Computed properties of Mo6Ir5Pt (Pmm2)

The starting structure is that of MoIr (Pmma), with 1/6 of the Ir replaced by Pt in one ordered arrangement.

VASP relaxed the cell in r2SCAN, with PBE PAW potentials (Mo_sv, Ir, Pt), a 450 eV cutoff, Gaussian smearing of 0.1 eV. A copy was also relaxed with PBEsol (Quantum ESPRESSO) and the machine-learned potential PET-OMAD-S.

Computing times, on virtual CPUs of a shared server
Method | k-points | One run
r2SCAN (VASP) | 12×3×7 | not given
r2SCAN (GPAW) | 12×3×7 | 7 min on 8 CPUs
PBEsol (Quantum ESPRESSO) | 12×3×7 | not given
SCAN (VASP) | 12×3×7 | not given
PET-OMAD-S | n/a | under 1 s on 1 CPU
One run is the wall time to compute the 12-atom cell from scratch, at fixed geometry with those k-points, plus any analysis of its bands, orbitals and charges, which differs between methods.

The density of states is a broadened average over interpolated bands, and can be 20% or more from the value at the Fermi level itself.

Method | Formation energy (eV/atom) | Volume per atom (Å³) | Bulk modulus (GPa) | Density of states within 0.4 eV of E_F (states/eV per atom)
r2SCAN | −0.357 | 14.85 | n/a | 0.61
PBEsol | −0.353 | 14.54 | n/a | 0.63
PET-OMAD-S | −0.342 | 14.59 | 301 | n/a

It has no band gap in r2SCAN, and the states at the Fermi level are mainly Mo d and Ir d.

At 0 K, PET-OMAD-S finds no imaginary vibration at the zone centre.

{"space_group": "Pmm2 (No. 25)", "abc_angstrom": [2.758, 13.336, 4.843], "angles": [90, 90, 90], "sites": [["Mo", "2g", 0, 0.3332, 0.1719], ["Mo", "2g", 0, 0.1702, 0.8297], ["Mo", "1a", 0, 0, 0.1674], ["Mo", "1b", 0, 0.5, 0.8298], ["Ir", "2h", 0.5, 0.3336, 0.6759], ["Ir", "2h", 0.5, 0.1664, 0.326], ["Ir", "1d", 0.5, 0.5, 0.3247], ["Pt", "1c", 0.5, 0, 0.6711]]}